Triclinic Fe3In2Si3 from first principles

This crystal was modelled from Fe3Al2Si3 (P-1) by replacing Al by In.

Method
VASP relaxed the cell in HSE06, with PBE PAW potentials (Si, Fe, In_d), a 450 eV cutoff, Gaussian smearing of 0.02 eV, 25% exact exchange screened at 0.2 1/Å, and energies, forces and stresses corrected to twice the k-points along each axis by r2SCAN's change. A copy was also relaxed with r2SCAN (VASP) and the machine-learned potential SevenNet-0.

Computing times, on virtual CPUs of a shared AMD EPYC server
Method | k-points | One run
HSE06 (VASP) | 3×2×2 | 7.4 min on 16 CPUs
r2SCAN (VASP) | 7×5×4 | 4.7 min on 8 CPUs
MS2 (VASP) | 7×5×4 | 7.4 min on 4 CPUs
LMBJ (VASP) | 7×5×4 | 26 min on 4 CPUs
PBE0 (VASP) | 4×3×2 | 16 min on 16 CPUs
SevenNet-0 | n/a | under 1 s on 1 CPU
One run is the wall time to compute the 16-atom cell from scratch, at fixed geometry with those k-points, plus any analysis of its bands, orbitals and charges, which differs between methods. Semilocal runs correct the energies, forces and stresses of HSE06 (VASP) for a coarse k-mesh, and a single run's time leaves them out.

The properties listed below are for a state with no moment on Fe. The HSE06 k-mesh is coarse, which can put its gap about 0.1 eV off.

Structure
The crystal is triclinic, P-1 (No. 2), with a = 4.767 Å, b = 6.652 Å, c = 7.668 Å, α = 70.9°, β = 72.2°, γ = 79.6°. Its sites are In 2i (0.764, 0.369, 0.278), 2i (0.363, 0.311, 0.064); Si 2i (0.262, 0.028, 0.889), 2i (0.250, 0.037, 0.476), 2i (0.173, 0.601, 0.354); Fe 2i (0.362, 0.280, 0.590), 2i (0.074, 0.697, 0.062), 2i (0.130, 0.960, 0.243).

Properties
Property | HSE06 | r2SCAN | SevenNet-0
Band gap (eV) | 0.77 | 0.22 | n/a
Formation energy (eV/atom) | 0.368 | 0.096 | −0.195
Volume per atom (Å³) | 13.62 | 13.89 | 14.00
Bulk modulus (GPa) | n/a | n/a | 149

In HSE06 the gap is indirect. PBE0 typically makes a semiconductor's gap 0.5 eV too wide. The hybrid PBE0 in the program VASP disagrees on the band gap, giving 1.45 eV.

Stability
At 0 K, SevenNet-0 finds no imaginary vibration in a supercell of 64 atoms. In HSE06 it is unstable against its elements.